Relaxed structures: MgZnAl4O8

One point defect at a time was put into MgZnAl4O8: Al vacancy; H interstitial. The perfect cell has 28 atoms. Its lattice was held, and the atoms relaxed.

A neutral H interstitial in MgZnAl4O8 (F-43m), 28-atom cell, spin-polarized, relaxed in PBEsol (VASP):
29
Lattice="-4.0508 -4.0508 0 -4.0508 4.0508 0 0 0 -8.1015" pbc="T T T"
Mg -4.053 -0.01 -8.093
O -7.198 0.896 -7.187
O -4.946 3.148 -7.242
Al -1.021 1.013 -7.079
Al -3.03 3.022 -7.079
O -5.178 -1.134 -6.977
O -2.932 1.112 -6.967
Zn -6.086 2.008 -6.081
O -5.174 -2.925 -5.163
O -6.968 -1.131 -5.163
Al -5.079 -1.036 -5.054
Al -3.039 1.004 -5.061
H -5.119 2.972 -5.112
O -3.195 -0.916 -4.936
O -4.959 0.848 -4.936
Mg -8.073 0.021 -4.019
O -4.949 -0.906 -3.125
O -3.148 0.895 -3.145
Al -3.032 -1.019 -3.018
Al -5.062 1.011 -3.018
O -6.963 1.131 -2.911
O -5.162 2.932 -2.9
Zn -2.024 2.019 -2.012
O -2.923 -1.123 -1.111
O -5.166 1.12 -1.111
Al -7.073 1.02 -1.006
Al -5.06 3.033 -1.019
O -4.938 -3.147 -0.893
O -7.19 -0.895 -0.893
